Relaxed structures: TaMoS2Se2

Biaxial strain was applied to TaMoS2Se2 in the (0001) plane. Positive strain is tensile. The atoms and the rest of the lattice relaxed, so that the only stress is the imposed one.

TaMoS2Se2 (P3m1), -3% biaxial strain in the (0001) plane, relaxed in PBE+D3(BJ) (VASP):
{"group": "P3m1", "cell": {"a": 3.191, "c": 12.472}, "sites": [["Mo", "1a", 0, 0, 0.739], ["S", "1a", 0, 0, 0.3883], ["S", "1c", "2/3", "1/3", 0.6161], ["Se", "1a", 0, 0, 0.1181], ["Se", "1c", "2/3", "1/3", 0.8771], ["Ta", "1c", "2/3", "1/3", 0.2614]]}

TaMoS2Se2 (P3m1), -4.5% biaxial strain in the (0001) plane, relaxed in PBE+D3(BJ) (VASP):
{"group": "P3m1", "cell": {"a": 3.142, "c": 12.52}, "sites": [["Mo", "1a", 0, 0, 0.7385], ["S", "1a", 0, 0, 0.3898], ["S", "1c", "2/3", "1/3", 0.6148], ["Se", "1a", 0, 0, 0.1174], ["Se", "1c", "2/3", "1/3", 0.8776], ["Ta", "1c", "2/3", "1/3", 0.2618]]}

TaMoS2Se2 (P3m1), -4.5% biaxial strain in the (0001) plane, other dimensions held, relaxed in PBE+D3(BJ) (VASP):
{"group": "P3m1", "cell": {"a": 3.142, "c": 12.352}, "sites": [["Mo", "1a", 0, 0, 0.7387], ["S", "1a", 0, 0, 0.3911], ["S", "1c", "2/3", "1/3", 0.6135], ["Se", "1a", 0, 0, 0.1156], ["Se", "1c", "2/3", "1/3", 0.8794], ["Ta", "1c", "2/3", "1/3", 0.2616]]}
